Relaxed structures: WMoS2Se2

In WMoS2Se2, a fraction x of the S atoms was replaced by Te. Every composition used one cell of 12 atoms with 4 of these sites, and the atoms and the lattice relaxed.

W2Mo2TeS3Se4 (Pm), relaxed in PBE+D3(BJ) (GPAW):
{"group": "Pm", "cell": {"a": 5.62, "b": 3.254, "c": 12.699, "beta": 90.01}, "sites": [["Mo", "1a", 0.1549, 0, 0.2595], ["Mo", "1a", 0.8452, 0, 0.7462], ["S", "1a", 0.1788, 0, 0.8653], ["S", "1b", 0.3218, 0.5, 0.3774], ["S", "1b", 0.6782, 0.5, 0.6272], ["Se", "1a", 0.1805, 0, 0.6116], ["Se", "1a", 0.8193, 0, 0.393], ["Se", "1a", 0.8216, 0, 0.1267], ["Se", "1b", 0.6819, 0.5, 0.8813], ["Te", "1b", 0.3177, 0.5, 0.1059], ["W", "1b", 0.3474, 0.5, 0.7467], ["W", "1b", 0.6527, 0.5, 0.2592]]}

WMoTeSSe2 (Pm), relaxed in r2SCAN+D3(BJ) (VASP):
{"group": "Pm", "cell": {"a": 5.745, "b": 3.321, "c": 13.263, "beta": 91.26}, "sites": [["Mo", "1a", 0.1685, 0, 0.2547], ["Mo", "1a", 0.8398, 0, 0.7556], ["S", "1a", 0.1738, 0, 0.8691], ["S", "1b", 0.3403, 0.5, 0.3658], ["Se", "1a", 0.1617, 0, 0.6288], ["Se", "1a", 0.8275, 0, 0.1312], ["Se", "1a", 0.8398, 0, 0.3803], ["Se", "1b", 0.6726, 0.5, 0.8788], ["Te", "1b", 0.3251, 0.5, 0.1101], ["Te", "1b", 0.6586, 0.5, 0.6142], ["W", "1b", 0.327, 0.5, 0.7562], ["W", "1b", 0.6652, 0.5, 0.2553]]}

WMoTeSSe2 (Pm), relaxed in PBE+D3(BJ) (GPAW):
{"group": "Pm", "cell": {"a": 5.696, "b": 3.294, "c": 12.925, "beta": 91.17}, "sites": [["Mo", "1a", 0.1693, 0, 0.2551], ["Mo", "1a", 0.8389, 0, 0.7558], ["S", "1a", 0.1721, 0, 0.8734], ["S", "1b", 0.34, 0.5, 0.3703], ["Se", "1a", 0.1614, 0, 0.624], ["Se", "1a", 0.8289, 0, 0.1261], ["Se", "1a", 0.8408, 0, 0.3848], ["Se", "1b", 0.6726, 0.5, 0.8837], ["Te", "1b", 0.3252, 0.5, 0.1054], ["Te", "1b", 0.6585, 0.5, 0.6096], ["W", "1b", 0.3267, 0.5, 0.7566], ["W", "1b", 0.6656, 0.5, 0.2553]]}

W2Mo2Te3SSe4 (Pm), relaxed in PBE+D3(BJ) (GPAW):
{"group": "Pm", "cell": {"a": 5.759, "b": 3.338, "c": 13.132, "beta": 90.03}, "sites": [["Mo", "1a", 0.1511, 0, 0.7591], ["Mo", "1a", 0.8492, 0, 0.246], ["S", "1b", 0.3189, 0.5, 0.8706], ["Se", "1a", 0.1818, 0, 0.3713], ["Se", "1a", 0.8145, 0, 0.8862], ["Se", "1a", 0.8177, 0, 0.6333], ["Se", "1b", 0.682, 0.5, 0.1215], ["Te", "1a", 0.1838, 0, 0.1018], ["Te", "1b", 0.3134, 0.5, 0.6128], ["Te", "1b", 0.6874, 0.5, 0.3914], ["W", "1b", 0.3511, 0.5, 0.2473], ["W", "1b", 0.6489, 0.5, 0.7587]]}

WMoTe2Se2 (Pm), relaxed in r2SCAN+D3(BJ) (VASP):
{"group": "Pm", "cell": {"a": 5.905, "b": 3.414, "c": 13.782, "beta": 91.72}, "sites": [["Mo", "1a", 0.156, 0, 0.7496], ["Mo", "1a", 0.8335, 0, 0.2508], ["Se", "1a", 0.176, 0, 0.3663], ["Se", "1a", 0.8228, 0, 0.6298], ["Se", "1a", 0.8372, 0, 0.8687], ["Se", "1b", 0.6594, 0.5, 0.1344], ["Te", "1a", 0.1579, 0, 0.1156], ["Te", "1b", 0.3224, 0.5, 0.617], ["Te", "1b", 0.3435, 0.5, 0.8812], ["Te", "1b", 0.6797, 0.5, 0.3869], ["W", "1b", 0.337, 0.5, 0.2508], ["W", "1b", 0.6746, 0.5, 0.7488]]}

WMoTe2Se2 (Pm), relaxed in PBE+D3(BJ) (GPAW):
{"group": "Pm", "cell": {"a": 5.844, "b": 3.381, "c": 13.385, "beta": 91.47}, "sites": [["Mo", "1a", 0.158, 0, 0.7499], ["Mo", "1a", 0.8318, 0, 0.2505], ["Se", "1a", 0.1729, 0, 0.3717], ["Se", "1a", 0.8262, 0, 0.6247], ["Se", "1a", 0.8376, 0, 0.874], ["Se", "1b", 0.6595, 0.5, 0.1289], ["Te", "1a", 0.157, 0, 0.1107], ["Te", "1b", 0.3238, 0.5, 0.6119], ["Te", "1b", 0.3437, 0.5, 0.8864], ["Te", "1b", 0.6781, 0.5, 0.3918], ["W", "1b", 0.3357, 0.5, 0.251], ["W", "1b", 0.6757, 0.5, 0.7486]]}
